Co3TeO6 (R3)

This crystal was built from Ni3TeO6 (R3) by replacing Ni by Co.

The geometry is from PBEsol (our DFT code, 420 eV cutoff) under symmetry constraints. Values from the machine-learned potential PET-OMat-S follow a separate relaxation.

Computing times, on virtual CPUs of a shared Intel Xeon (Granite Rapids) server
Method | k-points | One run
PBEsol (our DFT code) | 8×8×8 | 1.9 min on 6 CPUs
r2SCAN (our DFT code) | 8×8×8 | 3 min on 4 CPUs
HSE06 (our DFT code) | 4×4×4 | 2.9 min on 4 CPUs
PET-OMat-S | n/a | under 1 s on 1 CPU
One run is the wall time to compute the 10-atom cell from scratch, at fixed geometry with those k-points, plus any analysis of its bands, orbitals and charges, which differs between methods.

PBEsol often misses the gap of magnetic compounds like this one. Bulk Co3TeO6 was computed with parallel spins. At its relaxed geometry under PBEsol, the lower of two antiparallel starts ends about 55 meV per magnetic atom lower, so the moment, gap and stability given are not the ground state's.

The crystal is trigonal (R3). Its primitive cell in POSCAR format:
Co3TeO6
1.0
2.5602 1.4781 4.6085
-2.5602 1.4781 4.6085
0 -2.9562 4.6085
O Co Te
6 3 1
Direct
0.8091 0.4309 0.1017
0.4309 0.1017 0.8091
0.1017 0.8091 0.4309
0.6145 0.922 0.315
0.315 0.6145 0.922
0.922 0.315 0.6145
0.0113 0.0113 0.0113
0.2136 0.2136 0.2136
0.5039 0.5039 0.5039
0.7095 0.7095 0.7095

At 0 K, PET-OMat-S finds no imaginary vibration in a supercell of 80 atoms.

Method | Formation energy (eV/atom) | Spin moment per atom (μB) | Volume per atom (Å³)
PBEsol | −0.804 | 0.90 | 10.46
PET-OMat-S | n/a | n/a | 11.10

It has no band gap in PBEsol, and the states at the Fermi level are mainly Co d. Local-orbital PBE in the program CP2K has no result, as it didn't converge within the allowed steps.

The measured lattice constant a is 5.1874 Å at 300 K (Solana-Madruga et al., 2021; one of 2 reports), while PBEsol gives 5.120 Å. The measured lattice constant c is 13.8015 Å at 300 K (Solana-Madruga et al., 2021; one of 2 reports), while PBEsol gives 13.826 Å. The measured volume per atom is 10.72 Å³ at 300 K (Solana-Madruga et al., 2021; one of 2 reports), while PBEsol gives 10.46 Å³. The measured ordered moment of Co is 2.87 μB at 2 K (Solana-Madruga et al., 2021; it includes the orbital moment), while PBEsol gives 2.48 μB.